Relaxed structures: GaO

In GaO, a fraction x of the Ga atoms was replaced by Al. Every composition used one cell of 8 atoms with 4 of these sites, and the atoms and the lattice relaxed.

GaO (started in Imm2), relaxed in vdW-DF2 (VASP):
{"group": "Cm", "cell": {"a": 5.974, "b": 8.328, "c": 3.217, "beta": 122.58}, "sites": [["Ga", "4b", 0.0012, 0.149, 0.0012], ["O", "4b", 0.1508, 0.2481, 0.6508]]}

GaO (Imm2), relaxed in r2SCAN+D3(BJ)-ATM (our DFT code):
{"group": "Imm2", "cell": {"a": 3.077, "b": 8.112, "c": 4.854}, "sites": [["Ga", "4d", 0, 0.149, 0.9972], ["O", "4d", 0, 0.2481, 0.3508]]}

AlGa3O4 (P1), relaxed in PBEsol (our DFT code):
8
Lattice="-4.085 1.5237 -2.4415 4.0883 1.5259 -2.4457 0.0017 -3.0497 -4.8872" pbc="T T T"
O -2.113 0.027 -6.581
O 2.036 0.008 -6.563
Ga -1.136 0.001 -4.902
Al 1.375 -0.002 -4.905
O -2.047 1.514 -4.137
O 1.971 1.498 -4.138
Ga -2.91 1.53 -2.46
Ga 2.845 1.523 -2.44

AlGa3O4 (P1), relaxed in vdW-DF2 (VASP):
8
Lattice="-4.1684 1.5862 -2.4921 4.1794 1.5864 -2.5104 0.0108 -3.1688 -5.0001" pbc="T T T"
Ga 2.909 -1.586 -7.5
O 2.1 0.008 -6.705
O -2.185 0.056 -6.737
Ga -1.116 0.003 -5.021
Al 1.442 -0.002 -5.029
O 1.976 1.535 -4.242
O -2.055 1.575 -4.219
Ga -2.978 1.597 -2.519

AlGaO2 (Cc), relaxed in r2SCAN (our DFT code):
{"group": "Cc", "cell": {"a": 5.706, "b": 8.218, "c": 5.701, "beta": 116.11}, "sites": [["Al", "4a", 0.2511, 0.0791, 0.4974], ["Ga", "4a", 0.256, 0.3841, 0.4971], ["O", "4a", 0.416, 0.0073, 0.8249], ["O", "4a", 0.425, 0.4901, 0.8327]]}

AlGaO2 (Cc), relaxed in PBEsol (our DFT code):
{"group": "Cc", "cell": {"a": 5.735, "b": 8.205, "c": 5.73, "beta": 116.5}, "sites": [["Al", "4a", 0.251, 0.0789, 0.4975], ["Ga", "4a", 0.256, 0.3841, 0.497], ["O", "4a", 0.4164, 0.0065, 0.8255], ["O", "4a", 0.4246, 0.4913, 0.832]]}

AlGaO2 (Cc), relaxed in vdW-DF2 (VASP):
{"group": "Cc", "cell": {"a": 5.879, "b": 8.349, "c": 5.855, "beta": 115.39}, "sites": [["Al", "4a", 0.2504, 0.0737, 0.497], ["Ga", "4a", 0.2585, 0.3789, 0.4968], ["O", "4a", 0.4108, 0.0092, 0.8215], ["O", "4a", 0.4283, 0.4865, 0.8366]]}

AlGaO2 (Cc), relaxed in r2SCAN+D3(BJ)-ATM (our DFT code):
{"group": "Cc", "cell": {"a": 5.695, "b": 8.186, "c": 5.691, "beta": 116.11}, "sites": [["Al", "4a", 0.2508, 0.079, 0.4977], ["Ga", "4a", 0.2554, 0.3841, 0.4976], ["O", "4a", 0.4166, 0.0061, 0.8247], ["O", "4a", 0.4252, 0.4915, 0.832]]}

Al3GaO4 (P1), relaxed in PBEsol (our DFT code):
8
Lattice="-4.1263 1.493 -2.4151 4.1266 1.4902 -2.417 0.0021 -2.984 -4.8326" pbc="T T T"
O -2.184 -0.007 -6.49
O 2.095 -0.029 -6.478
Ga -1.125 0.005 -4.867
Al 1.364 -0.005 -4.857
O -2.03 1.52 -4.058
O 1.958 1.496 -4.068
Al -2.861 1.495 -2.459
Al 2.791 1.489 -2.444

Al3GaO4 (P1), relaxed in vdW-DF2 (VASP):
8
Lattice="-4.1742 1.5412 -2.4393 4.1792 1.5398 -2.4485 0.0058 -3.081 -4.8879" pbc="T T T"
O -2.261 -0.008 -6.57
O 2.153 -0.052 -6.545
Ga -1.101 0.011 -4.926
Al 1.418 -0.004 -4.912
O 1.955 1.544 -4.121
O -2.037 1.593 -4.093
Al -2.914 1.543 -2.49
Al 2.827 1.535 -2.473

AlO (Imm2), relaxed in r2SCAN (our DFT code):
{"group": "Imm2", "cell": {"a": 2.952, "b": 8.292, "c": 4.762}, "sites": [["Al", "4d", 0, 0.344, 0.0076], ["O", "4d", 0, 0.2394, 0.3404]]}

AlO (Imm2), relaxed in vdW-DF2 (VASP):
{"group": "Imm2", "cell": {"a": 3.04, "b": 8.333, "c": 4.823}, "sites": [["Al", "4d", 0, 0.155, 0.0076], ["O", "4d", 0, 0.2633, 0.3404]]}

AlO (Imm2), relaxed in r2SCAN+D3(BJ)-ATM (our DFT code):
{"group": "Imm2", "cell": {"a": 2.947, "b": 8.264, "c": 4.753}, "sites": [["Al", "4d", 0, 0.1559, 0.0071], ["O", "4d", 0, 0.2598, 0.3409]]}
